Computed properties of BaIrBr6 (R-3m)

BaIrBr6 was derived from BaIrF6 (R-3) by replacing F by Br.

Method
Structure relaxed by r2SCAN in our DFT code. Relaxed separately: the hybrid HSE06 (our DFT code) and PBEsol (our DFT code).

Computing times, on virtual CPUs of a shared AMD EPYC server
Method | k-points | One run
r2SCAN (our DFT code) | 6×6×6 | 46 s on 1 CPU
r2SCAN (VASP) | 6×6×6 | not given
PBEsol (our DFT code) | 6×6×6 | 31 s on 1 CPU
v2-sregTM (VASP) | 6×6×6 | not given
r2SCAN+SOC (VASP) | 6×6×6 | not given
SCAN (VASP) | 6×6×6 | not given
HSE06 (our DFT code) | 5×5×5 | 30 s on 4 CPUs
One run is the wall time to compute the 8-atom cell from scratch, at fixed geometry with those k-points, plus any analysis of its bands, orbitals and charges, which differs between methods.

A machine-learned potential finds that this structure, once disturbed, distorts and gains at least 59 meV per atom. The formation energy's elemental references include the Br2 molecule. HSE06 tends to make a metal's bands too wide and its moments too large, so a GGA is often nearer to measurement. The density of states is a broadened average over interpolated bands, and can be 20% or more from the value at the Fermi level itself.

Structure
data_BaIrBr6
_symmetry_space_group_name_H-M 'R-3m'
_symmetry_Int_Tables_number 166
_cell_length_a 9.944
_cell_length_b 9.944
_cell_length_c 8.535
_cell_angle_alpha 90
_cell_angle_beta 90
_cell_angle_gamma 120
loop_
_atom_site_label
_atom_site_fract_x
_atom_site_fract_y
_atom_site_fract_z
Br1 0.4348 0.2174 0.0043
Ba1 0 0 0
Ir1 0 0 0.5

Properties
Property | r2SCAN | HSE06 | PBEsol
Formation energy (eV/atom) | −1.220 | −1.069 | −1.089
Volume per atom (Å³) | 30.45 | 31.17 | 28.85
Bulk modulus (GPa) | n/a | n/a | 25
Density of states at E_F (states/eV per atom) | 0.81 | 0.72 | 0.79
Shear modulus (GPa) | n/a | n/a | 10

It has no band gap in r2SCAN, and the states at the Fermi level are mainly Br p and Ir d. It has none in HSE06 either. Local-orbital LDA in the program SIESTA disagrees on the bulk modulus, giving 48 GPa. The machine-learned potential SevenNet-0 disagrees on the volume per atom, giving 33.42 Å³. The hybrid HSE06 in the program VASP has no result, as it failed a test of convergence.

Stability
At 0 K, r2SCAN finds it unstable, with imaginary vibration at the zone centre (down to 30i cm⁻¹).